Computed properties of K3NaSe2 (P-4m2)

This crystal was modelled from K2S (Fm-3m) by replacing S by Se, then replacing 25% of the K by Na in an ordered pattern.

Method
GPAW relaxed the cell in PBE, with GPAW's PBE PAW data sets, plane waves to 500 eV, Gaussian smearing of 0.02 eV. That geometry also served for the hybrid B3LYP (VASP) and all-electron RPBE (Elk). A copy was also relaxed with the machine-learned potential SevenNet-l3i5+D3(BJ).

Computing times, on virtual CPUs of a shared server
Method | k-points | One run
PBE (GPAW) | 5×5×3 | 44 s on 2 CPUs
RPBE (Elk) | 5×5×3 | not given
B3LYP (VASP) | 3×3×2 | not given
SevenNet-l3i5+D3(BJ) | n/a | under 1 s on 1 CPU
One run is the wall time to compute the 6-atom cell from scratch, at fixed geometry with those k-points, plus any analysis of its bands, orbitals and charges, which differs between methods.

Structure
The crystal is tetragonal (P-4m2). Its primitive cell in extended XYZ format, in Å:
6
Lattice="0 3.7685 -3.7685 0 3.7685 3.7685 7.5292 0 0" pbc="T T T"
Se 7.435 0 0
Se 3.859 3.768 0
Na 5.647 1.884 1.884
K 1.882 1.884 -1.884
K 1.882 1.884 1.884
K 5.647 1.884 -1.884

Properties
Property | Method and value
Band gap (eV) | PBE gives 1.99, B3LYP gives 3.26, RPBE gives 2.20
Formation energy (eV/atom) | PBE gives −1.068, SevenNet-l3i5+D3(BJ) gives −1.116
Volume per atom (Å³) | PBE gives 35.64, SevenNet-l3i5+D3(BJ) gives 33.88
Bulk modulus (GPa) | PBE gives 18, SevenNet-l3i5+D3(BJ) gives 20
Harmonic-mean electron mass (m_e) | PBE gives 0.305, RPBE gives 0.324
Shear modulus (GPa) | PBE gives 7, SevenNet-l3i5+D3(BJ) gives 6

In PBE the gap is indirect; the valence edge is mainly Se p; the conduction edge is mainly Se s, Na s and K s.

Stability
At 0 K, PBE finds no imaginary vibration at the zone centre. Its PBE energy of mixing from K2Se and Na2Se in the Fm-3m structure is +31 meV/atom.